Ti3NbB4 (R-3m)

Ti3NbB4 was built from Ti3CrC4 (R-3m; itself made from WTi3C4 by substitution) by replacing C by B, then replacing Cr by Nb.

r2SCAN: meta-GGA DFT (VASP), gave the structure
PBEsol: plane-wave DFT (VASP), relaxed for itself
RPA@r2SCAN: random-phase approximation (VASP), at the r2SCAN geometry
PET-OMat-S: machine-learned potential, relaxed for itself

Computing times, on virtual CPUs of a shared Intel Xeon server
Method | k-points | One run
r2SCAN (VASP) | 13×13×13 | not given
PBEsol (VASP) | 13×13×13 | not given
RPA@r2SCAN (VASP) | n/a | not given
PET-OMat-S | n/a | under 1 s on 1 CPU
PBEsol+DMFT (w2dynamics) | 12×12×12 | 31 min on 8 CPUs
One run is the wall time to compute the 8-atom cell from scratch, at fixed geometry with those k-points, plus any analysis of its bands, orbitals and charges, which differs between methods. The RPA's time for a cell covers about twenty starts of its program, on the primitive cell and several k-meshes, which count as one run. DMFT's k-points and times are for primitive cells, which can have fewer atoms, and one run covers its bands and all the iterations of its loop.

The RPA's numerical error is about 5 meV per atom in a crystal with a clear gap and 15 in one without, or at times three times that, so it doesn't resolve smaller differences. The density of states is a broadened average over interpolated bands, and can be 20% or more from the value at the Fermi level itself.

Trigonal, R-3m (No. 166, hexagonal axes), with a = 3.221 Å, c = 31.486 Å
B 6c (0, 0, 0.1257), 6c (0, 0, 0.3759)
Ti 6c (0, 0, 0.2494), 3b (0, 0, 1/2)
Nb 3a (0, 0, 0)

Method | Formation energy (eV/atom) | Volume per atom (Å³) | Bulk modulus (GPa) | Density of states at E_F (states/eV per atom)
r2SCAN | −0.465 | 11.79 | n/a | 0.47
PBEsol | −0.429 | 11.48 | n/a | 0.50
RPA@r2SCAN | −0.408 | n/a | n/a | n/a
PET-OMat-S | −0.408 | 11.83 | 182 | n/a

It has no band gap in r2SCAN, and the states at the Fermi level are mainly Ti d and B p. Dynamical mean-field theory (PBEsol+DMFT in w2dynamics; U = 3 eV and J = 0.48 eV on Nb d; U = 3.7 eV and J = 0.57 eV on Ti d) describes the paramagnet at 600 K. Such results depend on U and J. The paramagnet is a Fermi liquid. It has a mass enhancement of 1.1 and no large unscreened d moment.

At 0 K, PET-OMat-S finds no imaginary vibration in a supercell of 32 atoms.